Relaxed structures from a DFT study of N on Se's site in GeSe2 (I-42d)

They can include metastable forms and reference structures, such as a clean host or a free molecule. Learned potentials proposed many of the starting structures, and made any amorphous part.

A periodic cell (16 Ge, 1 N and 31 Se atoms, charge +1), relaxed in HSE06:
48
Lattice="-11.5864 0 0 0 -11.5864 0 -5.7932 -5.7932 9.6418" pbc="T T T"
Ge -5.878 -11.616 0.144
Ge -11.582 -5.792 0.139
Ge -5.661 -5.779 0.094
Se -1.735 -1.435 0.628
Se -1.386 -7.5 1.103
Se -10.299 -4.101 1.231
N -11.027 -10.624 1.341
Se -4.35 -10.231 1.289
Se -7.128 -7.213 1.27
Se -4.185 -4.354 1.281
Se -7.17 -1.602 1.37
Ge -11.74 -2.356 2.087
Ge -11.709 -9.125 2.297
Se -10.294 -11.966 2.437
Ge -5.731 -8.701 2.467
Ge -5.615 -2.951 2.536
Se -10.13 -7.669 3.282
Se -7.145 -10.205 3.619
Se -12.738 -3.873 3.618
Se -4.289 -12.979 3.692
Se -4.324 -7.273 3.694
Se -13.122 -10.256 3.807
Se -6.991 -4.487 3.766
Ge -8.75 -8.893 4.742
Ge -14.374 -14.333 4.896
Ge -14.477 -8.684 4.915
Ge -7.844 -3.398 5.64
Se -7.236 -12.769 5.737
Se -10.036 -4.231 5.889
Se -10.164 -10.258 6.046
Se -7.456 -7.324 5.959
Se -13.015 -7.204 6.046
Se -4.178 -4.315 5.976
Se -12.985 -12.982 6.214
Se -4.275 -10.092 6.226
Ge -8.986 -5.969 7.117
Ge -8.691 -11.638 7.271
Ge -14.405 -5.734 7.262
Ge -14.401 -11.519 7.407
Se -7.495 -15.93 8.122
Se -10.388 -7.287 8.42
Se -15.992 -7.087 8.365
Se -10.1 -13.071 8.485
Se -7.266 -10.241 8.509
Se -13.078 -15.928 8.621
Se -12.911 -10.119 8.588
Se -15.811 -12.938 8.653
Ge -5.929 -17.264 9.47

A periodic cell (16 Ge, 1 N and 31 Se atoms, net moment 1 μB), relaxed in HSE06:
48
Lattice="-11.5864 0 0 0 -11.5864 0 -5.7932 -5.7932 9.6418" pbc="T T T"
Ge -11.589 -5.822 0.014
Ge -5.775 -5.805 0.015
Ge -11.624 -11.38 0.114
N -10.804 -10.135 1.209
Se -4.357 -10.139 1.21
Se -1.412 -7.326 1.171
Se -7.198 -7.245 1.227
Se -10.184 -4.347 1.21
Se -4.341 -4.348 1.198
Se -7.193 -1.447 1.169
Se -1.426 -1.369 1.226
Ge -11.617 -8.889 2.307
Ge -5.781 -8.704 2.427
Ge -11.595 -2.861 2.389
Ge -5.772 -2.887 2.381
Se -10.125 -7.439 3.434
Se -4.338 -13.053 3.601
Se -10.134 -13.039 3.592
Se -7.202 -10.16 3.618
Se -4.327 -7.282 3.634
Se -13.022 -4.301 3.596
Se -7.227 -4.294 3.594
Se -13.067 -10.185 3.67
Ge -8.68 -14.463 4.797
Ge -8.683 -8.738 4.777
Ge -2.898 -2.893 4.808
Ge -14.464 -8.688 4.859
Se -13.058 -13.062 6.041
Se -7.26 -13.025 6.015
Se -10.111 -10.145 6.027
Se -7.263 -7.267 5.977
Se -10.107 -4.369 5.955
Se -4.318 -4.341 6.016
Se -4.309 -10.134 6.068
Se -13.072 -7.23 6.094
Ge -14.471 -11.604 7.248
Ge -8.691 -11.593 7.233
Ge -8.664 -5.79 7.18
Ge -14.481 -5.736 7.279
Se -13.001 -15.898 8.435
Se -7.281 -15.881 8.388
Se -10.127 -13.02 8.443
Se -13.017 -10.182 8.445
Se -7.231 -10.185 8.445
Se -10.114 -7.186 8.413
Se -15.921 -13.026 8.459
Se -15.925 -7.033 8.622
Ge -11.573 -17.356 9.622

A periodic cell (16 Ge, 1 N and 31 Se atoms, charge -1), relaxed in HSE06:
48
Lattice="-11.5864 0 0 0 -11.5864 0 -5.7932 -5.7932 9.6418" pbc="T T T"
Ge -11.603 -5.834 0.03
Ge -5.779 -5.807 0.021
Ge -11.515 -11.313 0.196
Se -1.392 -1.404 1.146
N -10.642 -10.134 1.198
Se -4.35 -10.141 1.211
Se -7.208 -7.255 1.22
Se -1.388 -7.29 1.246
Se -4.347 -4.351 1.213
Se -10.184 -4.348 1.206
Se -7.203 -1.441 1.181
Ge -11.507 -8.953 2.205
Ge -5.782 -8.708 2.424
Ge -11.607 -2.853 2.367
Ge -5.777 -2.881 2.391
Se -10.142 -7.441 3.449
Se -4.333 -13.051 3.605
Se -10.122 -13.041 3.565
Se -7.201 -10.154 3.627
Se -13.055 -10.143 3.623
Se -4.341 -7.28 3.633
Se -13.012 -4.297 3.612
Se -7.226 -4.296 3.601
Ge -14.476 -14.477 4.815
Ge -14.448 -8.695 4.824
Ge -8.693 -8.725 4.771
Ge -8.706 -2.888 4.794
Se -13.063 -13.039 6.046
Se -7.277 -13.042 6.015
Se -10.114 -10.154 6.015
Se -7.278 -7.281 6.011
Se -10.104 -4.397 5.95
Se -4.312 -4.333 6.023
Se -4.306 -10.101 6.081
Se -13.073 -7.217 6.059
Ge -8.69 -11.588 7.23
Ge -8.658 -5.787 7.222
Ge -14.492 -11.593 7.253
Ge -14.486 -5.755 7.28
Se -12.996 -15.915 8.428
Se -7.277 -15.919 8.427
Se -13.014 -10.183 8.447
Se -7.214 -10.186 8.424
Se -10.139 -7.204 8.411
Se -15.909 -13.029 8.476
Se -10.12 -13.015 8.452
Se -15.948 -7.035 8.591
Ge -11.571 -17.36 9.628

A periodic cell (16 Ge, 1 N and 31 Se atoms, net moment 1 μB), relaxed in HSE06:
48
Lattice="-11.5864 0 0 0 -11.5864 0 -5.7932 -5.7932 9.6418" pbc="T T T"
Ge -5.78 -11.564 0.001
Ge -5.772 -5.803 0.023
Ge -0.005 -5.818 0.009
Ge -11.606 -11.382 0.095
Se -4.346 -10.136 1.214
Se -1.416 -7.335 1.152
Se -7.205 -7.24 1.234
Se -10.173 -4.34 1.191
Se -4.34 -4.348 1.211
Se -7.202 -1.449 1.184
Se -1.413 -1.35 1.229
N -10.811 -10.276 1.342
Ge -11.605 -8.894 2.281
Ge -5.779 -8.702 2.426
Ge -11.582 -2.859 2.381
Ge -5.77 -2.883 2.393
Se -10.119 -7.443 3.412
Se -10.116 -13.039 3.58
Se -4.329 -13.039 3.603
Se -13.073 -10.168 3.643
Se -7.195 -10.158 3.625
Se -4.326 -7.273 3.628
Se -13.02 -4.292 3.584
Se -7.22 -4.3 3.603
Ge -2.889 -14.471 4.808
Ge -8.692 -8.745 4.777
Ge -8.683 -2.884 4.799
Ge -14.458 -8.675 4.853
Se -13.039 -13.058 6.041
Se -7.267 -13.026 6.018
Se -10.131 -10.147 6.022
Se -7.274 -7.27 5.976
Se -10.111 -4.372 5.958
Se -4.316 -4.336 6.006
Se -4.301 -10.123 6.07
Se -13.051 -7.226 6.084
Ge -14.458 -11.598 7.243
Ge -8.7 -11.587 7.228
Ge -8.67 -5.792 7.187
Ge -14.471 -5.736 7.259
Se -13.007 -15.907 8.448
Se -7.275 -15.888 8.388
Se -15.922 -13.018 8.444
Se -10.127 -13.019 8.445
Se -7.234 -10.18 8.439
Se -10.113 -7.186 8.433
Se -13.015 -10.177 8.454
Se -15.925 -7.042 8.588

A periodic cell (16 Ge, 1 N and 31 Se atoms, charge +3), relaxed in HSE06:
48
Lattice="-11.5864 0 0 0 -11.5864 0 -5.7932 -5.7932 9.6418" pbc="T T T"
Ge -5.977 -5.812 0.086
Se -1.575 -1.561 1
Se -4.237 -10.114 1.078
Se -1.643 -7.192 1.073
Se -10.24 -4.416 1.121
Se -7.152 -1.338 1.198
Se -7.344 -7.632 1.278
Se -4.454 -4.492 1.264
Ge -11.692 -2.946 2.26
Ge -5.756 -2.847 2.374
Ge -5.669 -8.939 2.496
Ge -11.991 -8.296 2.633
N -10.301 -8.311 3.131
Se -9.051 -7.144 3.286
Se -10.262 -13.053 3.421
Se -4.269 -13.039 3.547
Se -13.067 -4.347 3.564
Se -7.223 -4.239 3.59
Se -7.015 -10.419 3.736
Se -13.017 -10.077 3.675
Se -4.409 -7.34 3.664
Ge -8.875 -2.914 4.659
Ge -2.891 -2.906 4.79
Ge -2.982 -8.743 4.93
Ge -8.13 -8.831 5.015
Se -10.217 -4.667 5.595
Se -10.028 -9.932 5.898
Se -13.085 -13.017 6.005
Se -13.054 -7.305 6.021
Se -4.311 -4.377 5.993
Se -7.542 -13.212 6.108
Se -4.392 -10.175 6.129
Se -6.995 -7.088 6.317
Ge -8.789 -5.693 7.137
Ge -8.908 -11.598 7.19
Ge -14.379 -5.711 7.196
Ge -14.571 -11.691 7.267
Se -7.181 -16.017 8.334
Se -12.834 -15.868 8.271
Se -7.385 -10.227 8.35
Se -10.126 -7.227 8.328
Se -16.072 -13.133 8.405
Se -10.358 -13.017 8.427
Se -13.234 -10.222 8.559
Ge -6.201 -6.533 8.792
Se -15.534 -6.998 8.866
Ge -5.878 -11.602 9.528
Ge -11.509 -5.764 9.553

A periodic cell (16 Ge, 1 N and 31 Se atoms, charge +2, net moment 1 μB), relaxed in HSE06:
48
Lattice="-11.5864 0 0 0 -11.5864 0 -5.7932 -5.7932 9.6418" pbc="T T T"
Ge -11.567 -5.793 0.047
Ge -5.662 -5.782 0.097
Ge -5.937 -11.608 0.17
Se -1.749 -1.431 0.695
Se -1.334 -7.497 1.053
Se -10.226 -4.139 1.15
Se -4.391 -10.243 1.303
Se -7.125 -7.203 1.286
Se -4.241 -4.31 1.296
N -11.024 -10.664 1.379
Se -7.26 -1.618 1.362
Ge -11.714 -2.481 1.996
Ge -11.646 -9.049 2.293
Se -10.298 -11.891 2.491
Ge -5.73 -8.684 2.49
Ge -5.688 -2.949 2.572
Se -10.067 -7.63 3.279
Se -12.668 -3.868 3.631
Se -4.305 -12.986 3.684
Se -13.133 -10.227 3.692
Se -7.108 -10.193 3.678
Se -4.291 -7.259 3.684
Se -7.027 -4.513 3.796
Ge -8.741 -8.893 4.767
Ge -14.362 -14.325 4.873
Ge -14.454 -8.67 4.909
Ge -7.87 -3.406 5.661
Se -7.244 -12.784 5.766
Se -4.165 -4.327 5.928
Se -10.18 -10.291 6.001
Se -7.485 -7.324 6.018
Se -10.06 -4.212 5.967
Se -12.98 -7.221 6.065
Se -12.962 -12.97 6.172
Se -4.25 -10.097 6.189
Ge -9.031 -5.977 7.168
Ge -14.397 -5.731 7.234
Ge -8.718 -11.647 7.276
Ge -14.368 -11.506 7.375
Se -7.53 -15.939 8.173
Se -15.983 -7.074 8.391
Se -10.097 -13.087 8.514
Se -7.274 -10.228 8.469
Se -10.4 -7.301 8.5
Se -13.1 -15.921 8.608
Se -15.785 -12.944 8.597
Se -12.882 -10.114 8.565
Ge -5.964 -5.699 9.463

A periodic cell (16 Ge, 1 N and 31 Se atoms, charge +1), relaxed in DD-RSH-CAM:
48
Lattice="-11.5864 0 0 0 -11.5864 0 -5.7932 -5.7932 9.6418" pbc="T T T"
Ge -5.878 -11.616 0.144
Ge -11.579 -5.791 0.141
Ge -5.662 -5.779 0.099
Se -1.74 -1.432 0.621
Se -1.377 -7.508 1.095
Se -10.3 -4.095 1.228
N -11.034 -10.628 1.338
Se -4.351 -10.232 1.288
Se -7.128 -7.215 1.269
Se -4.19 -4.353 1.288
Se -7.171 -1.596 1.373
Ge -11.745 -2.351 2.075
Ge -11.707 -9.137 2.291
Se -10.311 -11.962 2.431
Ge -5.734 -8.705 2.464
Ge -5.62 -2.949 2.539
Se -10.128 -7.684 3.274
Se -7.144 -10.206 3.624
Se -12.729 -3.858 3.62
Se -4.288 -12.979 3.688
Se -4.326 -7.279 3.689
Se -13.123 -10.257 3.805
Se -6.986 -4.485 3.774
Ge -8.748 -8.895 4.744
Ge -14.369 -14.324 4.895
Ge -14.476 -8.683 4.912
Ge -7.841 -3.4 5.648
Se -7.232 -12.773 5.752
Se -10.032 -4.229 5.896
Se -10.159 -10.261 6.046
Se -7.459 -7.325 5.963
Se -4.171 -4.311 5.967
Se -13.017 -7.208 6.051
Se -12.984 -12.976 6.218
Se -4.271 -10.088 6.225
Ge -8.989 -5.971 7.118
Ge -8.692 -11.64 7.276
Ge -14.408 -5.734 7.257
Ge -14.4 -11.514 7.406
Se -7.497 -15.937 8.122
Se -10.393 -7.286 8.419
Se -15.999 -7.078 8.363
Se -10.101 -13.07 8.491
Se -7.265 -10.247 8.511
Se -13.077 -15.934 8.614
Se -12.905 -10.12 8.586
Se -15.804 -12.931 8.657
Ge -5.932 -17.262 9.476

A periodic cell (16 Ge, 1 N and 31 Se atoms, net moment 1 μB), relaxed in DD-RSH-CAM:
48
Lattice="-11.5864 0 0 0 -11.5864 0 -5.7932 -5.7932 9.6418" pbc="T T T"
Ge -11.592 -5.823 0.012
Ge -5.775 -5.803 0.012
Ge -11.627 -11.38 0.115
N -10.816 -10.144 1.218
Se -4.36 -10.139 1.207
Se -1.407 -7.33 1.169
Se -7.191 -7.245 1.227
Se -10.193 -4.348 1.211
Se -4.347 -4.348 1.198
Se -7.187 -1.448 1.168
Se -1.422 -1.364 1.232
Ge -11.621 -8.89 2.306
Ge -5.779 -8.705 2.426
Ge -11.596 -2.86 2.393
Ge -5.773 -2.887 2.383
Se -10.127 -7.442 3.428
Se -4.338 -13.053 3.601
Se -10.134 -13.043 3.596
Se -7.199 -10.156 3.621
Se -4.323 -7.286 3.631
Se -13.023 -4.298 3.597
Se -7.229 -4.294 3.591
Se -13.065 -10.184 3.669
Ge -8.677 -14.465 4.797
Ge -8.683 -8.736 4.774
Ge -2.9 -2.893 4.807
Ge -14.462 -8.688 4.857
Se -13.064 -13.064 6.043
Se -7.264 -13.021 6.014
Se -10.103 -10.144 6.026
Se -7.268 -7.265 5.975
Se -10.102 -4.367 5.958
Se -4.314 -4.342 6.016
Se -4.306 -10.134 6.066
Se -13.073 -7.231 6.092
Ge -14.47 -11.602 7.248
Ge -8.69 -11.592 7.236
Ge -8.662 -5.789 7.181
Ge -14.48 -5.739 7.278
Se -13 -15.902 8.431
Se -7.279 -15.885 8.391
Se -10.128 -13.017 8.441
Se -13.018 -10.182 8.446
Se -7.231 -10.184 8.446
Se -10.11 -7.182 8.415
Se -15.921 -13.021 8.456
Se -15.925 -7.028 8.624
Ge -11.572 -17.355 9.619

A periodic cell (16 Ge, 1 N and 31 Se atoms, charge -1), relaxed in DD-RSH-CAM:
48
Lattice="-11.5864 0 0 0 -11.5864 0 -5.7932 -5.7932 9.6418" pbc="T T T"
Ge -11.603 -5.843 0.037
Ge -5.777 -5.809 0.021
Ge -11.52 -11.302 0.205
N -10.659 -10.14 1.204
Se -4.347 -10.143 1.21
Se -7.198 -7.26 1.219
Se -1.387 -7.306 1.239
Se -10.19 -4.347 1.202
Se -4.352 -4.348 1.208
Se -7.198 -1.441 1.181
Se -1.389 -1.392 1.153
Ge -11.515 -8.971 2.199
Ge -5.775 -8.71 2.421
Ge -5.774 -2.878 2.39
Ge -11.603 -2.845 2.362
Se -10.162 -7.453 3.458
Se -4.328 -13.052 3.603
Se -10.116 -13.046 3.57
Se -13.049 -10.139 3.636
Se -7.213 -10.146 3.607
Se -4.338 -7.29 3.638
Se -13.008 -4.28 3.611
Se -7.225 -4.291 3.595
Ge -14.474 -14.474 4.816
Ge -14.439 -8.691 4.832
Ge -8.704 -8.728 4.765
Ge -8.704 -2.895 4.796
Se -10.099 -4.405 5.95
Se -7.278 -13.051 6.018
Se -13.064 -13.029 6.035
Se -10.107 -10.166 6.017
Se -7.284 -7.289 5.999
Se -4.311 -4.326 6.024
Se -4.301 -10.094 6.085
Se -13.074 -7.202 6.058
Ge -14.488 -11.588 7.25
Ge -8.683 -11.594 7.233
Ge -8.648 -5.79 7.216
Ge -14.495 -5.754 7.284
Se -13.012 -15.919 8.448
Se -7.263 -15.921 8.409
Se -7.215 -10.197 8.434
Se -10.136 -7.187 8.413
Se -15.906 -13.02 8.471
Se -10.12 -13.012 8.451
Se -13.016 -10.186 8.455
Se -15.959 -7.025 8.587
Ge -11.572 -17.357 9.632

A periodic cell (16 Ge, 1 N and 31 Se atoms, net moment 1 μB), relaxed in DD-RSH-CAM:
48
Lattice="-11.5864 0 0 0 -11.5864 0 -5.7932 -5.7932 9.6418" pbc="T T T"
Ge -5.772 -5.803 0.026
Ge -0.002 -5.816 0.004
Ge -11.618 -11.386 0.099
Se -1.405 -7.344 1.138
Se -4.355 -10.136 1.214
Se -7.203 -7.241 1.232
Se -10.178 -4.341 1.192
Se -4.341 -4.348 1.21
Se -7.2 -1.449 1.185
Se -1.41 -1.361 1.222
N -10.827 -10.27 1.339
Ge -11.612 -8.891 2.288
Ge -5.779 -8.699 2.426
Ge -11.582 -2.858 2.38
Ge -5.768 -2.883 2.39
Se -10.116 -7.446 3.408
Se -10.117 -13.044 3.58
Se -4.33 -13.045 3.603
Se -13.07 -10.168 3.643
Se -7.192 -10.152 3.626
Se -4.324 -7.277 3.628
Se -13.02 -4.285 3.585
Se -7.219 -4.294 3.601
Ge -2.89 -14.471 4.808
Ge -14.458 -8.677 4.849
Ge -8.692 -8.744 4.775
Ge -8.682 -2.883 4.797
Se -13.045 -13.058 6.042
Se -7.271 -13.025 6.017
Se -10.124 -10.149 6.021
Se -7.28 -7.269 5.975
Se -10.097 -4.373 5.964
Se -4.311 -4.336 6.008
Se -4.296 -10.12 6.071
Se -13.057 -7.228 6.083
Ge -14.461 -11.598 7.242
Ge -8.699 -11.588 7.23
Ge -8.665 -5.794 7.196
Ge -14.47 -5.736 7.258
Se -13.005 -15.911 8.447
Se -7.27 -15.882 8.391
Se -15.92 -13.017 8.446
Se -10.127 -13.014 8.448
Se -7.238 -10.182 8.443
Se -10.116 -7.183 8.429
Se -13.016 -10.185 8.454
Se -15.925 -7.029 8.592
Ge -11.574 -17.36 9.641

A periodic cell (16 Ge, 1 N and 31 Se atoms, charge +3), relaxed in DD-RSH-CAM:
48
Lattice="-11.5864 0 0 0 -11.5864 0 -5.7932 -5.7932 9.6418" pbc="T T T"
Ge -5.976 -5.807 0.095
Se -1.567 -1.564 0.986
Se -4.246 -10.116 1.078
Se -1.631 -7.196 1.064
Se -10.253 -4.42 1.123
Se -7.156 -1.348 1.204
Se -7.339 -7.639 1.296
Se -4.464 -4.49 1.282
Ge -11.694 -2.944 2.259
Ge -5.763 -2.846 2.391
Ge -5.663 -8.948 2.512
Ge -11.97 -8.301 2.608
N -10.289 -8.314 3.085
Se -9.041 -7.162 3.266
Se -10.263 -13.05 3.413
Se -4.272 -13.04 3.556
Se -13.065 -4.347 3.562
Se -7.233 -4.235 3.598
Se -13.004 -10.069 3.662
Se -4.403 -7.347 3.668
Se -6.999 -10.426 3.761
Ge -8.882 -2.905 4.659
Ge -2.888 -2.907 4.787
Ge -2.96 -8.738 4.927
Ge -8.135 -8.837 5.015
Se -10.226 -4.638 5.615
Se -10.032 -9.929 5.902
Se -13.082 -13.023 6.003
Se -13.048 -7.297 6.028
Se -4.304 -4.377 5.988
Se -7.555 -13.199 6.106
Se -4.365 -10.174 6.124
Se -7.018 -7.08 6.303
Ge -8.802 -5.681 7.141
Ge -8.913 -11.592 7.196
Ge -14.385 -5.715 7.198
Ge -14.557 -11.695 7.268
Se -7.182 -16.019 8.332
Se -12.853 -15.876 8.29
Se -10.133 -7.215 8.332
Se -16.067 -13.13 8.396
Se -10.362 -13.01 8.435
Se -7.385 -10.226 8.351
Se -13.232 -10.224 8.566
Ge -6.207 -6.538 8.771
Se -15.545 -7.015 8.85
Ge -5.876 -11.605 9.517
Ge -11.522 -5.767 9.564

A periodic cell (16 Ge, 1 N and 31 Se atoms, charge +2, net moment 1 μB), relaxed in DD-RSH-CAM:
48
Lattice="-11.5864 0 0 0 -11.5864 0 -5.7932 -5.7932 9.6418" pbc="T T T"
Ge -11.565 -5.796 0.047
Ge -5.664 -5.782 0.101
Ge -5.936 -11.611 0.169
Se -1.751 -1.429 0.691
Se -1.331 -7.499 1.053
Se -10.229 -4.135 1.147
Se -4.394 -10.242 1.299
Se -7.125 -7.206 1.285
Se -4.242 -4.313 1.3
N -11.034 -10.664 1.377
Se -7.256 -1.614 1.367
Ge -11.72 -2.482 1.989
Ge -11.647 -9.057 2.288
Se -10.314 -11.882 2.486
Ge -5.729 -8.684 2.489
Ge -5.687 -2.948 2.572
Se -10.066 -7.642 3.274
Se -12.663 -3.861 3.632
Se -4.302 -12.987 3.681
Se -13.135 -10.227 3.691
Se -7.104 -10.194 3.677
Se -4.289 -7.262 3.681
Se -7.024 -4.509 3.798
Ge -8.737 -8.896 4.766
Ge -14.359 -14.319 4.872
Ge -14.455 -8.671 4.909
Ge -7.869 -3.408 5.665
Se -7.24 -12.789 5.777
Se -4.159 -4.325 5.923
Se -10.175 -10.29 6.004
Se -7.489 -7.326 6.021
Se -10.058 -4.212 5.969
Se -12.985 -7.225 6.069
Se -12.96 -12.967 6.173
Se -4.251 -10.098 6.189
Ge -9.033 -5.978 7.168
Ge -14.398 -5.73 7.234
Ge -8.716 -11.648 7.278
Ge -14.367 -11.503 7.375
Se -7.532 -15.942 8.175
Se -15.987 -7.067 8.392
Se -10.097 -13.083 8.516
Se -7.271 -10.232 8.47
Se -10.403 -7.301 8.497
Se -13.098 -15.923 8.606
Se -15.78 -12.941 8.597
Se -12.881 -10.115 8.566
Ge -5.967 -5.695 9.468

A periodic cell (16 Ge and 32 Se atoms), relaxed in HSE06:
48
Lattice="-11.5864 0 0 0 -11.5864 0 -5.7932 -5.7932 9.6418" pbc="T T T"
Ge -11.57 -5.81 0.01
Ge -5.766 -5.803 0.005
Se -10.145 -10.15 1.215
Se -4.342 -10.15 1.207
Se -7.186 -7.255 1.211
Se -1.407 -7.253 1.219
Se -10.147 -4.357 1.207
Se -4.341 -4.359 1.211
Se -7.185 -1.462 1.19
Se -1.405 -1.456 1.194
Ge -11.566 -8.698 2.421
Ge -5.767 -8.709 2.419
Ge -11.566 -2.896 2.403
Ge -5.763 -2.899 2.407
Se -10.113 -13.059 3.601
Se -4.317 -13.059 3.612
Se -12.999 -10.123 3.64
Se -7.222 -10.13 3.612
Se -10.112 -7.276 3.622
Se -4.322 -7.286 3.628
Se -13.009 -4.315 3.616
Se -7.213 -4.321 3.608
Ge -14.458 -8.703 4.836
Ge -8.665 -8.701 4.837
Ge -14.462 -2.896 4.821
Ge -8.669 -2.901 4.808
Se -7.25 -13.052 6.028
Se -13.04 -13.048 6.039
Se -10.093 -10.153 6.033
Se -4.298 -10.154 6.035
Se -13.034 -7.256 6.04
Se -7.234 -7.263 6.035
Se -10.086 -4.367 6.001
Se -4.293 -4.355 6.021
Ge -14.463 -11.599 7.244
Ge -8.669 -11.602 7.236
Ge -14.454 -5.794 7.234
Ge -8.657 -5.799 7.222
Se -12.998 -15.953 8.429
Se -7.211 -15.953 8.419
Se -10.111 -13.025 8.446
Se -13.013 -10.176 8.446
Se -7.216 -10.179 8.438
Se -15.9 -7.211 8.446
Se -10.103 -7.218 8.433
Se -15.905 -13.024 8.455
Ge -17.362 -5.791 9.64
Ge -11.556 -5.796 9.635
